Orthorhombic CsAlBrF2 from first principles

This crystal was derived from CsTlClF2 (Imm2; itself made from CsTlF3 by substitution) by replacing Cl by Br, then replacing Tl by Al.

How was it computed?
The DFT code relaxed the cell in PBE, with the DFT code's soft PAW datasets, plane waves to 420 eV, Gaussian smearing of 0.02 eV. A copy was also relaxed with the machine-learned potential PET-MAD-S 1.6.

An atom moved by 0.9 Å as the cell relaxed, so its bonds may not be those that it was built with. The cell's proportions changed by 25% as it relaxed. A machine-learned potential finds that this structure, once disturbed, distorts and gains at least 27 meV per atom. The formation energy's elemental references include the Br2 molecule.

What does the calculation predict?
Method | Band gap (eV) | Formation energy (eV/atom) | Volume per atom (Å³) | Harmonic-mean electron mass (m_e)
PBE | 2.89 | −2.389 | 31.30 | 1.522
PET-MAD-S 1.6 | n/a | −2.599 | 28.24 | n/a

In PBE the gap is indirect; the valence edge is mainly Al s and Br p.

What is known of its stability?
At 0 K, PBE finds it unstable, with imaginary vibration at the zone centre (down to 36i cm⁻¹).

Where are the atoms?
The crystal is orthorhombic (Imm2). Its primitive cell in JSON:
{"lattice_angstrom": [[3.6015, -4.7047, 4.6187], [3.6015, 4.7047, -4.6187], [-3.6015, 4.7047, 4.6187]], "species": ["F", "F", "F", "F", "Br", "Br", "Cs", "Cs", "Al", "Al"], "fractional": [[0.236, 0.0946, 0.8587], [0.1092, 0.9564, 0.1528], [0.8036, 0.9564, 0.8472], [0.236, 0.3773, 0.1413], [0.7267, 0.4221, 0.6954], [0.7267, 0.0313, 0.3046], [0.7834, 0.5455, 0.2379], [0.3076, 0.5455, 0.7621], [0.4827, 0.9827, 0.5], [0.088, 0.088, 0.0]]}

Computing times, on virtual CPUs of a shared Intel Xeon (Granite Rapids) server
Method | k-points | One run
PBE | 4×4×4 | 54 s on 1 CPU
r2SCAN | 4×4×4 | 4.8 min on 2 CPUs
PET-MAD-S 1.6 | n/a | under 1 s on 1 CPU
One run is the wall time to compute the 10-atom cell from scratch, at fixed geometry with those k-points, plus any analysis of its bands, orbitals and charges, which differs between methods.